Relaxed structures: NbFeRh6

In NbFeRh6, one Fe atom in 4 was replaced by Mn or Ni. All runs used one cell of 32 atoms, in which the atoms and the lattice relaxed.

Mn substituting for Fe in NbFeRh6 (P4/mmm), 1 in 4, spin-polarized, relaxed in r2SCAN:
{"group": "I4/mmm", "cell": {"a": 7.66, "c": 15.309}, "sites": [["Fe", "2b", 0, 0, 0.5], ["Fe", "4e", 0, 0, 0.2495], ["Mn", "2a", 0, 0, 0], ["Nb", "4c", 0, 0.5, 0], ["Nb", "4d", 0, 0.5, 0.25], ["Rh", "8f", 0.25, 0.25, 0.25], ["Rh", "8h", 0.2487, 0.2487, 0.5], ["Rh", "16n", 0, 0.2464, 0.3749], ["Rh", "16n", 0, 0.2484, 0.1257]]}

Mn substituting for Fe in NbFeRh6 (P4/mmm), 1 in 4, spin-polarized, relaxed in PBEsol:
{"group": "I4/mmm", "cell": {"a": 7.605, "c": 15.189}, "sites": [["Fe", "2b", 0, 0, 0.5], ["Fe", "4e", 0, 0, 0.2497], ["Mn", "2a", 0, 0, 0], ["Nb", "4c", 0, 0.5, 0], ["Nb", "4d", 0, 0.5, 0.25], ["Rh", "8f", 0.25, 0.25, 0.25], ["Rh", "8h", 0.2497, 0.2497, 0.5], ["Rh", "16n", 0, 0.2459, 0.375], ["Rh", "16n", 0, 0.2466, 0.1254]]}

Ni substituting for Fe in NbFeRh6 (P4/mmm), 1 in 4, spin-polarized, relaxed in r2SCAN:
{"group": "I4/mmm", "cell": {"a": 7.649, "c": 15.266}, "sites": [["Fe", "2b", 0, 0, 0.5], ["Fe", "4e", 0, 0, 0.2504], ["Nb", "4c", 0, 0.5, 0], ["Nb", "4d", 0, 0.5, 0.25], ["Ni", "2a", 0, 0, 0], ["Rh", "8f", 0.25, 0.25, 0.25], ["Rh", "8h", 0.2485, 0.2485, 0], ["Rh", "16n", 0, 0.2458, 0.125], ["Rh", "16n", 0, 0.2468, 0.3752]]}

Ni substituting for Fe in NbFeRh6 (P4/mmm), 1 in 4, spin-polarized, relaxed in PBEsol:
{"group": "I4/mmm", "cell": {"a": 7.598, "c": 15.164}, "sites": [["Fe", "2b", 0, 0, 0.5], ["Fe", "4e", 0, 0, 0.2501], ["Nb", "4c", 0, 0.5, 0], ["Nb", "4d", 0, 0.5, 0.25], ["Ni", "2a", 0, 0, 0], ["Rh", "8f", 0.25, 0.25, 0.25], ["Rh", "8h", 0.2488, 0.2488, 0], ["Rh", "16n", 0, 0.2455, 0.1252], ["Rh", "16n", 0, 0.246, 0.3752]]}
